Monoclinic Mg2Ge2Sb3P from first principles

Mg2Ge2Sb3P was modelled from ZnGeP2 (I-42d) by replacing 75% of the P by Sb in an ordered pattern, then replacing Zn by Mg.

Method
Our DFT code relaxed the cell in r2SCAN, with our DFT code's soft PAW datasets, plane waves to 500 eV, Gaussian smearing of 0.1 eV. That geometry also served for the hybrid HSE06 (our DFT code) and the hybrid HISS+SOC (our DFT code). A copy was also relaxed with PBEsol (our DFT code).

Computing times, on virtual CPUs of a shared AMD EPYC server
Method | k-points | One run
r2SCAN (our DFT code) | 8×8×8 | 2.5 min on 2 CPUs
r2SCAN (VASP) | 8×8×8 | not given
PBEsol (our DFT code) | 8×8×8 | 3.4 min on 1 CPU
r2SCAN-L (VASP) | 8×8×8 | not given
HISS+SOC (our DFT code) | 5×5×5 | 4.7 min on 16 CPUs
HSE06 (our DFT code) | 8×8×8 | 94 s on 16 CPUs
One run is the wall time to compute the 8-atom cell from scratch, at fixed geometry with those k-points, plus any analysis of its bands, orbitals and charges, which differs between methods.

The formation energy's elemental references include orthorhombic P. HISS is a doubly range-separated hybrid on PBE, with exact exchange only at middle range.

Properties
Property | r2SCAN | HSE06 | PBEsol | HISS+SOC
Band gap (eV) | 0.92 | 1.17 | 0.51 | 1.30
Formation energy (eV/atom) | −0.185 | n/a | −0.089 | n/a
Volume per atom (Å³) | 28.75 | n/a | 28.45 | n/a
Harmonic-mean electron mass (m_e) | n/a | n/a | 0.069 | n/a
Harmonic-mean hole mass (m_e) | 0.17 | 0.17 | 0.12 | n/a

In r2SCAN the gap is direct; the valence edge is mainly Sb p.

Stability
At 0 K, the machine-learned potential MACE-MPA-0 finds no imaginary vibration in a supercell of 64 atoms.

Structure
Monoclinic, C2 (No. 5), with a = 13.146 Å, b = 6.320 Å, c = 6.200 Å, β = 116.7°
Sb 4c (0.2486, 0.129, 0.735), 2a (0, 0.158, 0)
P 2b (0, 0.594, 1/2)
Mg 4c (0.3875, 0.352, 0.157)
Ge 4c (0.1201, 0.393, 0.388)

Mg has 1 P at 2.55 and 3 Sb at 2.79 to 2.86 Å; Ge has 1 P at 2.36 and 3 Sb at 2.64 to 2.66 Å.